Relaxed structures: Zr2CuP

In Zr2CuP, one Cu atom in 7 was replaced by Mn, Pd or Ag. All runs used one cell of 28 atoms, in which the atoms and the lattice relaxed.

Zr2CuP (Amm2), relaxed in HSE06:
{"group": "Amm2", "cell": {"a": 3.668, "b": 3.699, "c": 10.027}, "sites": [["Cu", "2a", 0, 0, 0.2806], ["P", "2b", 0.5, 0, 0.4261], ["Zr", "2a", 0, 0, 0.0002], ["Zr", "2b", 0.5, 0, 0.7018]]}

Zr2CuP (Amm2), relaxed in HISS:
{"group": "Amm2", "cell": {"a": 3.662, "b": 3.689, "c": 10.027}, "sites": [["Cu", "2a", 0, 0, 0.2816], ["P", "2b", 0.5, 0, 0.4255], ["Zr", "2a", 0, 0, 0.0003], ["Zr", "2b", 0.5, 0, 0.7013]]}

Mn substituting for Cu in Zr2CuP (Amm2), 1 in 7, relaxed in r2SCAN:
28
Lattice="3.6889 -7.4159 0 -3.6892 -5.5621 -4.9937 3.6892 5.5621 -4.9937" pbc="T T T"
Zr 0 0 -9.949
Zr 1.878 -5.63 -7.928
Zr 1.811 -1.786 -7.928
Mn 0 0 -7.28
Cu 0.003 -3.716 -7.209
Cu 3.685 -3.7 -7.209
P 1.847 -7.418 -5.749
P -1.838 -3.71 -5.733
P 1.844 -3.708 -5.74
P 5.527 -3.705 -5.733
P 1.842 0.002 -5.749
Zr 0.007 -9.257 -4.99
Zr 0.023 -5.562 -5.003
Zr 3.68 -5.593 -5.024
Zr 3.665 -1.854 -5.003
Zr 0.009 -1.823 -5.024
Zr 3.682 1.841 -4.99
Zr 1.862 -7.414 -2.975
Zr 1.844 -3.708 -2.966
Zr 1.827 -0.002 -2.975
Zr -1.88 -3.777 -2.927
Zr 5.569 -3.639 -2.927
Cu 0.028 -5.566 -2.185
Cu 3.698 -5.541 -2.192
Cu -0.009 -1.875 -2.192
Cu 3.661 -1.85 -2.185
P 1.853 -5.555 -0.73
P 1.836 -1.861 -0.73

Mn substituting for Cu in Zr2CuP (Amm2), 1 in 7, relaxed in PBEsol (doubtful: it relaxed to a cell whose proportions differ from the given one's by over 8%):
28
Lattice="3.6681 -7.3258 0 -3.6691 -5.4948 -4.9437 3.6691 5.4948 -4.9437" pbc="T T T"
Zr 0 0 -9.865
Zr 1.868 -5.568 -7.852
Zr 1.8 -1.758 -7.852
Mn 0 0 -7.177
Cu 0.007 -3.667 -7.136
Cu 3.661 -3.659 -7.136
P 1.828 -7.327 -5.683
P -1.83 -3.663 -5.676
P 1.834 -3.663 -5.684
P 5.498 -3.663 -5.676
P 1.84 0.001 -5.683
Zr 0.016 -5.494 -4.955
Zr 3.664 -5.53 -4.978
Zr 0.004 -1.796 -4.978
Zr 3.652 -1.832 -4.955
Zr 0.004 -9.146 -4.937
Zr 3.664 1.82 -4.937
Zr 1.848 -7.325 -2.94
Zr -1.875 -3.737 -2.901
Zr 1.834 -3.663 -2.94
Zr 5.543 -3.589 -2.901
Zr 1.82 -0.001 -2.94
Cu 0.031 -5.493 -2.166
Cu 3.678 -5.47 -2.175
Cu -0.01 -1.856 -2.175
Cu 3.637 -1.833 -2.166
P 1.843 -5.486 -0.724
P 1.825 -1.839 -0.724

Mn substituting for Cu in Zr2CuP (Amm2), 1 in 7, relaxed in HSE06:
28
Lattice="3.6851 -7.3702 0 -3.6878 -5.529 -5.002 3.6878 5.529 -5.002" pbc="T T T"
Zr 0 0 -9.947
Zr 1.889 -5.597 -7.935
Zr 1.796 -1.773 -7.935
Mn 0 0 -7.345
Cu 0.002 -3.71 -7.224
Cu 3.683 -3.66 -7.224
P 1.859 -7.376 -5.76
P 1.826 0.006 -5.76
P -1.835 -3.697 -5.733
P 1.843 -3.685 -5.74
P 5.52 -3.673 -5.733
Zr 0.011 -9.2 -5.003
Zr 0.032 -5.527 -5.008
Zr 3.671 -5.546 -5.031
Zr 0.014 -1.824 -5.031
Zr 3.653 -1.843 -5.008
Zr 3.674 1.83 -5.003
Zr 1.863 -7.367 -3.002
Zr 1.843 -3.685 -2.975
Zr 1.822 -0.003 -3.002
Zr -1.883 -3.756 -2.929
Zr 5.568 -3.614 -2.929
Cu 0.025 -5.543 -2.181
Cu 3.697 -5.509 -2.192
Cu -0.012 -1.861 -2.192
Cu 3.66 -1.827 -2.181
P 1.851 -5.518 -0.72
P 1.834 -1.852 -0.72

Mn substituting for Cu in Zr2CuP (Amm2), 1 in 7, relaxed in HISS:
28
Lattice="3.6757 -7.3601 0 -3.6789 -5.5217 -5.0025 3.6789 5.5217 -5.0025" pbc="T T T"
Zr 0 0 -9.942
Zr 1.873 -5.576 -7.941
Zr 1.802 -1.784 -7.941
Mn 0 0 -7.365
Cu 0 -3.698 -7.21
Cu 3.676 -3.662 -7.21
P 1.852 -7.367 -5.767
P 1.824 0.007 -5.767
P -1.832 -3.692 -5.738
P 1.838 -3.68 -5.741
P 5.508 -3.668 -5.738
Zr 0.009 -9.188 -5.007
Zr 0.032 -5.52 -5.005
Zr 3.659 -5.536 -5.029
Zr 0.016 -1.824 -5.029
Zr 3.644 -1.84 -5.005
Zr 3.666 1.828 -5.007
Zr 1.849 -7.361 -3.008
Zr 1.838 -3.68 -2.977
Zr 1.827 0.001 -3.008
Zr -1.865 -3.738 -2.934
Zr 5.541 -3.622 -2.934
Cu 0.022 -5.541 -2.171
Cu 3.683 -5.512 -2.182
Cu -0.007 -1.848 -2.182
Cu 3.654 -1.819 -2.171
P 1.845 -5.512 -0.725
P 1.831 -1.848 -0.725

Pd substituting for Cu in Zr2CuP (Amm2), 1 in 7, relaxed in r2SCAN:
28
Lattice="3.6897 -7.4419 0 -3.6894 -5.5813 -5.0267 3.6894 5.5813 -5.0267" pbc="T T T"
Zr 1.811 -5.577 -8.033
Zr 1.879 -1.865 -8.033
Pd 0 0 -7.261
Cu -0.003 -3.696 -7.236
Cu 3.693 -3.746 -7.236
P -1.846 -3.709 -5.782
P 1.845 -3.721 -5.788
P 5.536 -3.732 -5.782
P 1.796 -7.441 -5.721
P 1.893 -0.001 -5.721
Zr -0.004 -9.306 -5.023
Zr -0.001 -5.572 -5.031
Zr 3.688 -5.591 -5.014
Zr 0.002 -1.851 -5.014
Zr 3.691 -1.87 -5.031
Zr 3.694 1.864 -5.023
Zr 1.84 -7.446 -2.974
Zr -1.813 -3.718 -3.007
Zr 1.845 -3.721 -2.99
Zr 5.502 -3.724 -3.007
Zr 1.85 0.004 -2.974
Cu 0.011 -5.581 -2.203
Cu 3.683 -5.581 -2.209
Cu 0.007 -1.861 -2.209
Cu 3.678 -1.861 -2.203
P 1.846 -5.582 -0.751
P 1.843 -1.86 -0.751
Zr 0 0 -0.033

Pd substituting for Cu in Zr2CuP (Amm2), 1 in 7, relaxed in PBEsol (doubtful: it relaxed to a cell whose proportions differ from the given one's by over 8%):
28
Lattice="3.6653 -7.3633 0 -3.6655 -5.5225 -4.9767 3.6655 5.5225 -4.9767" pbc="T T T"
Zr 1.8 -5.518 -7.952
Zr 1.865 -1.845 -7.952
Cu -0.002 -3.658 -7.165
Cu 3.668 -3.705 -7.165
Pd 0 0 -7.183
P 1.783 -7.362 -5.664
P -1.834 -3.67 -5.722
P 1.833 -3.682 -5.727
P 5.5 -3.693 -5.722
P 1.882 -0.001 -5.664
Zr -0.005 -9.209 -4.974
Zr -0.004 -5.512 -4.982
Zr 3.664 -5.531 -4.966
Zr 3.669 -1.851 -4.982
Zr 0.001 -1.832 -4.966
Zr 3.671 1.845 -4.974
Zr -1.804 -3.678 -2.977
Zr 1.833 -3.682 -2.959
Zr 5.469 -3.685 -2.977
Zr 1.827 -7.367 -2.943
Zr 1.838 0.004 -2.943
Cu 0.01 -5.521 -2.184
Cu 3.659 -5.521 -2.189
Cu 0.006 -1.842 -2.189
Cu 3.655 -1.842 -2.184
P 1.833 -5.523 -0.743
P 1.833 -1.841 -0.743
Zr 0 0 -0.033

Pd substituting for Cu in Zr2CuP (Amm2), 1 in 7, relaxed in HSE06:
28
Lattice="3.6888 -7.3823 0 -3.6897 -5.5372 -5.0382 3.6897 5.5372 -5.0382" pbc="T T T"
Zr 1.816 -5.54 -8.061
Zr 1.873 -1.842 -8.061
Cu -0.003 -3.671 -7.254
Cu 3.691 -3.712 -7.254
Pd 0 0 -7.263
P -1.845 -3.68 -5.789
P 1.844 -3.691 -5.798
P 5.534 -3.702 -5.789
P 1.802 -7.38 -5.734
P 1.887 -0.003 -5.734
Zr -0.003 -9.229 -5.034
Zr -0.002 -5.527 -5.042
Zr 3.689 -5.546 -5.025
Zr 3.691 -1.855 -5.042
Zr 0 -1.836 -5.025
Zr 3.692 1.847 -5.034
Zr 1.843 -7.385 -2.991
Zr -1.818 -3.696 -3.024
Zr 1.844 -3.691 -3.007
Zr 5.507 -3.686 -3.024
Zr 1.845 0.002 -2.991
Cu 0.012 -5.537 -2.204
Cu 3.685 -5.531 -2.209
Cu 0.004 -1.852 -2.209
Cu 3.676 -1.845 -2.204
P 1.847 -5.537 -0.747
P 1.842 -1.845 -0.747
Zr 0 0 -0.027

Pd substituting for Cu in Zr2CuP (Amm2), 1 in 7, relaxed in HISS:
28
Lattice="3.6822 -7.3639 0 -3.6835 -5.5236 -5.0379 3.6835 5.5236 -5.0379" pbc="T T T"
Zr 1.81 -5.525 -8.065
Zr 1.872 -1.839 -8.065
Pd 0 0 -7.258
Cu -0.004 -3.66 -7.244
Cu 3.686 -3.704 -7.244
P -1.842 -3.671 -5.793
P 1.841 -3.682 -5.804
P 5.524 -3.693 -5.793
P 1.799 -7.362 -5.739
P 1.883 -0.002 -5.739
Zr -0.003 -9.206 -5.033
Zr 0 -5.514 -5.041
Zr 3.681 -5.533 -5.024
Zr 0.001 -1.831 -5.024
Zr 3.683 -1.85 -5.041
Zr 3.685 1.842 -5.033
Zr 1.841 -7.367 -2.996
Zr -1.811 -3.687 -3.028
Zr 1.841 -3.682 -3.012
Zr 5.493 -3.677 -3.028
Zr 1.842 0.003 -2.996
Cu 0.014 -5.524 -2.194
Cu 3.678 -5.516 -2.198
Cu 0.005 -1.847 -2.198
Cu 3.669 -1.84 -2.194
P 1.844 -5.524 -0.75
P 1.838 -1.84 -0.75
Zr 0 0 -0.027

Ag substituting for Cu in Zr2CuP (Amm2), 1 in 7, relaxed in r2SCAN:
28
Lattice="3.6888 -7.4654 0 -3.6896 -5.5995 -5.0365 3.6896 5.5995 -5.0365" pbc="T T T"
Zr 1.77 -5.549 -8.054
Zr 1.919 -1.917 -8.054
Ag 0 0 -7.327
Cu 3.7 -3.786 -7.238
Cu -0.011 -3.679 -7.238
P -1.849 -3.718 -5.793
P 1.844 -3.733 -5.792
P 5.538 -3.748 -5.793
P 1.781 -7.467 -5.712
P 1.908 0.002 -5.712
Zr -0.014 -9.343 -5.033
Zr -0.005 -5.587 -5.033
Zr 3.679 -5.61 -5.014
Zr 0.009 -1.855 -5.014
Zr 3.694 -1.878 -5.033
Zr 3.703 1.877 -5.033
Zr 1.825 -7.479 -2.971
Zr 5.461 -3.775 -3.02
Zr -1.772 -3.69 -3.02
Zr 1.844 -3.733 -2.995
Zr 1.864 0.014 -2.971
Cu -0.003 -5.601 -2.208
Cu 3.669 -5.608 -2.216
Cu 0.02 -1.857 -2.216
Cu 3.691 -1.864 -2.208
P 1.838 -5.603 -0.757
P 1.851 -1.862 -0.757
Zr 0 0 -0.065

Ag substituting for Cu in Zr2CuP (Amm2), 1 in 7, relaxed in PBEsol (doubtful: it relaxed to a cell whose proportions differ from the given one's by over 8%):
28
Lattice="3.6653 -7.3853 0 -3.6665 -5.5396 -4.9852 3.6665 5.5396 -4.9852" pbc="T T T"
Zr 1.762 -5.491 -7.97
Zr 1.903 -1.894 -7.97
Cu 3.676 -3.742 -7.167
Cu -0.011 -3.643 -7.167
Ag 0 0 -7.243
P 1.769 -7.387 -5.655
P -1.838 -3.677 -5.732
P 1.833 -3.693 -5.73
P 5.503 -3.708 -5.732
P 1.896 0.002 -5.655
Zr -0.015 -9.244 -4.983
Zr -0.007 -5.526 -4.985
Zr 3.657 -5.549 -4.965
Zr 3.673 -1.859 -4.985
Zr 0.009 -1.836 -4.965
Zr 3.681 1.859 -4.983
Zr -1.766 -3.652 -2.989
Zr 1.833 -3.693 -2.963
Zr 5.431 -3.733 -2.989
Zr 1.815 -7.397 -2.941
Zr 1.85 0.012 -2.941
Cu -0.003 -5.54 -2.189
Cu 3.647 -5.548 -2.194
Cu 0.019 -1.837 -2.194
Cu 3.668 -1.846 -2.189
P 1.825 -5.543 -0.747
P 1.841 -1.843 -0.747
Zr 0 0 -0.062

Ag substituting for Cu in Zr2CuP (Amm2), 1 in 7, relaxed in HSE06:
28
Lattice="3.688 -7.4125 0 -3.6889 -5.5598 -5.0461 3.6889 5.5598 -5.0461" pbc="T T T"
Zr 1.769 -5.513 -8.081
Zr 1.919 -1.9 -8.081
Ag 0 0 -7.33
Cu 3.698 -3.759 -7.249
Cu -0.01 -3.653 -7.249
P -1.849 -3.692 -5.799
P 1.844 -3.706 -5.8
P 5.537 -3.721 -5.799
P 1.786 -7.415 -5.722
P 1.902 0.003 -5.722
Zr -0.013 -9.275 -5.043
Zr 3.679 -5.572 -5.023
Zr -0.003 -5.549 -5.043
Zr 3.691 -1.864 -5.043
Zr 0.009 -1.841 -5.023
Zr 3.701 1.863 -5.043
Zr 1.823 -7.428 -2.988
Zr -1.771 -3.665 -3.036
Zr 1.844 -3.706 -3.011
Zr 5.459 -3.748 -3.036
Zr 1.865 0.016 -2.988
Cu -0.002 -5.561 -2.209
Cu 3.666 -5.571 -2.214
Cu 3.69 -1.852 -2.209
Cu 0.022 -1.842 -2.214
P 1.838 -5.565 -0.752
P 1.85 -1.847 -0.752
Zr 0 0 -0.053

Ag substituting for Cu in Zr2CuP (Amm2), 1 in 7, relaxed in HISS:
28
Lattice="3.682 -7.3916 0 -3.6828 -5.5441 -5.0468 3.6828 5.5441 -5.0468" pbc="T T T"
Zr 1.766 -5.498 -8.088
Zr 1.916 -1.894 -8.088
Ag 0 0 -7.325
Cu 3.692 -3.749 -7.241
Cu -0.01 -3.642 -7.241
P -1.845 -3.682 -5.805
P 1.841 -3.696 -5.807
P 5.527 -3.71 -5.805
P 1.784 -7.394 -5.728
P 1.898 0.003 -5.728
Zr -0.011 -9.249 -5.044
Zr 3.673 -5.556 -5.022
Zr -0.002 -5.534 -5.043
Zr 3.684 -1.858 -5.043
Zr 0.009 -1.836 -5.022
Zr 3.693 1.858 -5.044
Zr 1.82 -7.407 -2.995
Zr -1.767 -3.655 -3.042
Zr 1.841 -3.696 -3.018
Zr 5.449 -3.737 -3.042
Zr 1.862 0.016 -2.995
Cu 3.66 -5.556 -2.202
Cu -0.001 -5.545 -2.198
Cu 0.022 -1.836 -2.202
Cu 3.683 -1.847 -2.198
P 1.835 -5.55 -0.756
P 1.847 -1.842 -0.756
Zr 0 0 -0.049
